HfTi3C2N2 (I4/mmm)

The starting structure is that of TiN (Fm-3m), with 1/2 of the N replaced by C and 1/4 of the Ti replaced by Hf in one ordered arrangement.

The geometry is from r2SCAN (our DFT code, 500 eV cutoff) under symmetry constraints. Values from PBEsol (our DFT code) follow a separate relaxation.

Computing times, on virtual CPUs of a shared AMD EPYC server
Method | k-points | One run
r2SCAN (our DFT code) | 11×11×11 | 66 s on 1 CPU
PBEsol (our DFT code) | 11×11×11 | 39 s on 1 CPU
mBEEF (VASP) | 11×11×11 | not given
r2SCAN+D3(BJ) (our DFT code) | 11×11×11 | 49 s on 1 CPU
HSE06 (our DFT code) | 9×9×9 | 39 s on 8 CPUs
HISS (our DFT code) | 9×9×9 | 38 s on 8 CPUs
One run is the wall time to compute the 8-atom cell from scratch, at fixed geometry with those k-points, plus any analysis of its bands, orbitals and charges, which differs between methods.

The formation energy's elemental references include diamond-cubic C. The resistivity is only the part that phonons cause in a perfect, ordered crystal, by the Boltzmann equation with harmonic phonons and no thermal expansion. In tests, half of 74 compounds measured 1.1 to 2 times r2SCAN's value, or 1.2 to 2.1 times PBEsol's, in part from their defects. A quarter measured more, carbides often several times as much, and a few about a third less than was computed. Spin-orbit coupling is left out, and can matter with Hf: in tests with Ta, W, Re, Ir and Pt, leaving it out put the resistivity 4 to 36% low. The mean over directions is the inverse of the mean conductivity, and is near a polycrystal's value.

The crystal is tetragonal (I4/mmm). Its primitive cell in POSCAR format:
HfTi3C2N2
1.0
-2.1947 2.1947 4.3328
2.1947 -2.1947 4.3328
2.1947 2.1947 -4.3328
C N Ti Hf
2 2 3 1
Direct
0.5 0 0.5
0 0.5 0.5
0.2538 0.2538 0
0.7462 0.7462 0
0.25 0.75 0.5
0.5 0.5 0
0.75 0.25 0.5
0 0 0

Formation energy (eV/atom): r2SCAN gives −1.493, PBEsol gives −1.415
Volume per atom (Å³): r2SCAN gives 10.44, PBEsol gives 10.22
Resistivity from phonons at 300 K (mean over directions), in μΩ cm: r2SCAN gives 20.2, PBEsol gives 17.8
Bulk modulus (GPa): PBEsol gives 274

It has no band gap in r2SCAN, and the states at the Fermi level are mainly Ti d. It has none in HSE06 or HISS either.

At 0 K, r2SCAN finds no imaginary vibration in a supercell of 512 atoms.